Crystal record: MoMn2Al8 (C2/m)

The starting structure is that of Mo3Al8 (C2/m), with the Mo on one of its sites replaced by Mn.

Method
VASP relaxed the atoms and the lattice in PBE, with PBE PAW potentials (Al, Mn_pv, Mo_pv), a 520 eV cutoff, Gaussian smearing of 0.1 eV and 8×8×3 k-points along the computed cell's own vectors. The spins are collinear and spin–orbit coupling is left out, so no moment has an orbital part. An atom's moment is the part within a sphere round it, so the atoms' moments needn't add up to the cell's. In a test, such moments on V to Ni lay typically 0.2 to 0.4 μB from measured ordered moments. In a test, a search of spin orders like the one below ended with antiparallel spins for three in four known antiferromagnets, and with parallel ones for seven in eight ferromagnets.

Computing times, on virtual CPUs of a shared Intel Xeon server
Method | k-points | Work | Runs | Total CPU time
PBE (VASP) | 8×8×3 | 1 cell of 11 atoms, relaxed | 7 | 10 h
A total includes any relaxation, mostly from another method's geometry, and further runs for band edges, spin states, other properties or references, whose cells and meshes can differ.

The PBE formation energy is against the pure elements, each relaxed by the same method, and has no fitted corrections. In a test on known compounds, such values lay typically 0.05 eV per atom from measured enthalpies, and over 0.18 in one case of ten. It doesn't show whether the crystal is stable against other compounds.

Structure
The crystal is monoclinic (C2/m). Its 11-atom cell in fractional coordinates:
a, b, c = 4.848, 4.848, 9.927 Å; α, β, γ = 101.9°, 101.9°, 43.87°
Al 0.2713 0.2713 0.9074
Al 0.7287 0.7287 0.0926
Al 0.4575 0.4575 0.1905
Al 0.5425 0.5425 0.8095
Al 0.1891 0.1891 0.2807
Al 0.8109 0.8109 0.7193
Al 0.3723 0.3723 0.5401
Al 0.6277 0.6277 0.4599
Mn 0.0944 0.0944 0.6466
Mn 0.9056 0.9056 0.3534
Mo 0 0 0

Spin moments in μB, in the same order of atoms:
PBE: −0.01 −0.01 −0.01 −0.01 −0.02 −0.02 −0.03 −0.03 1.54 1.54 0.16

Results
Net spin moment of the 11-atom cell: PBE gives 2.86 μB
Formation energy: PBE gives −0.236 eV/atom
Volume: PBE gives 14.33 Å³ per atom

In PBE the state given has parallel spins, and no gap or one of under 0.1 eV. Its spins started with sizes of 4 μB on Mn. The crystal was first relaxed from a start with parallel spins, and two other patterns of signs were then tried at that geometry. The first state is the one given. The nearest other had antiparallel spins that cancel, and lay 10 meV per atom of Mn above it. So small a difference leaves the true order open. The relaxation kept the symmetry of the atoms and their starting spins. Any distortions of under 0.02 Å were then averaged out.